Relaxed structures: W4S5Se3

One point defect at a time was put into W4S5Se3: S vacancy (site 2 of 5); W vacancy (site 2 of 4); W interstitial. The perfect cell has 24 atoms. Its lattice was held, and the atoms relaxed.

W4S5Se3 (Pm), relaxed in PBE+D3(BJ) (GPAW):
{"group": "Pm", "cell": {"a": 5.536, "b": 3.198, "c": 12.392, "beta": 90.02}, "sites": [["S", "1a", 0.3324, 0, 0.1232], ["S", "1a", 0.3335, 0, 0.3752], ["S", "1b", 0.167, 0.5, 0.8782], ["S", "1b", 0.833, 0.5, 0.3751], ["S", "1b", 0.8337, 0.5, 0.1234], ["Se", "1a", 0.6663, 0, 0.6154], ["Se", "1a", 0.6667, 0, 0.8914], ["Se", "1b", 0.1672, 0.5, 0.6132], ["W", "1a", 0.3308, 0, 0.7532], ["W", "1a", 0.6664, 0, 0.2491], ["W", "1b", 0.1667, 0.5, 0.2493], ["W", "1b", 0.8362, 0.5, 0.7532]]}

A neutral S vacancy (site 2 of 5) in W4S5Se3 (Pm), 24-atom cell, relaxed in PBE+D3(BJ) (GPAW):
23
Lattice="-5.5362 3.1978 -0.0007 5.5362 3.1978 0.0007 -0.0017 -3.1978 -12.3924" pbc="T T T"
S 0.918 -1.599 -10.863
S -1.86 -0.029 -10.845
S 3.677 0.029 -10.844
S 0.951 1.599 -10.842
W -0.88 -1.599 -9.292
W -3.714 0.039 -9.296
W 1.822 -0.039 -9.296
W -0.926 1.599 -9.296
S -1.844 0.009 -7.743
S 0.911 1.599 -7.744
S -1.844 3.188 -7.743
Se 1.846 -0.003 -4.775
Se -0.925 1.599 -4.801
Se 4.616 1.599 -4.802
Se 1.846 3.201 -4.775
W 0.908 1.599 -3.068
W -1.831 3.198 -3.068
W 3.705 3.197 -3.067
W 0.908 4.797 -3.063
S -0.924 1.599 -1.519
S -0.925 4.797 -1.516
Se -3.69 3.199 -1.352
Se 1.847 3.196 -1.352

A neutral W vacancy (site 2 of 4) in W4S5Se3 (Pm), 24-atom cell, relaxed in PBE+D3(BJ) (GPAW):
23
Lattice="-5.5362 3.1978 -0.0007 5.5362 3.1978 0.0007 -0.0017 -3.1978 -12.3924" pbc="T T T"
S -1.838 0 -10.861
S 3.699 0 -10.86
S 0.926 1.599 -10.861
S 0.909 -1.599 -10.85
W -0.928 -1.599 -9.29
W -3.691 0.001 -9.301
W 1.845 -0.001 -9.3
W -0.917 1.599 -9.303
S -1.85 0.012 -7.743
S -4.615 1.599 -7.737
S 0.929 1.599 -7.732
S -1.85 3.186 -7.743
Se 4.24 1.599 -4.993
Se -0.96 1.599 -4.751
Se 1.707 -0.149 -4.621
Se 1.707 3.346 -4.621
W 0.919 1.599 -3.081
W 3.713 3.132 -3.03
W -1.823 3.264 -3.031
S -0.559 4.797 -1.835
S -0.899 1.599 -1.544
Se 1.973 3.049 -1.282
Se -3.563 3.347 -1.282

A neutral W interstitial in W4S5Se3 (Pm), 24-atom cell, relaxed in PBE+D3(BJ) (GPAW):
25
Lattice="-5.5362 3.1978 -0.0007 5.5362 3.1978 0.0007 -0.0017 -3.1978 -12.3924" pbc="T T T"
S 1.821 -1.599 -10.87
S -0.95 0.011 -10.812
S 4.586 -0.011 -10.811
S 1.807 1.599 -10.807
W 0.028 -1.599 -9.283
W -2.825 0.049 -9.278
W 2.711 -0.049 -9.277
W -0.03 1.599 -9.247
S -0.977 -0.049 -7.683
S -3.722 1.599 -7.68
S 1.873 1.599 -7.679
S -0.977 3.247 -7.683
W -0.029 1.599 -6.27
Se 3.638 1.599 -4.777
Se 0.92 -0.073 -4.683
Se -1.987 1.599 -4.73
Se 0.92 3.271 -4.683
W -0.064 1.599 -3.002
W 2.784 3.127 -2.959
W -2.753 3.269 -2.96
W -0.153 4.797 -2.961
S -1.882 1.599 -1.449
Se -4.662 3.204 -1.289
Se 0.874 3.192 -1.288
S -1.896 4.797 -1.343
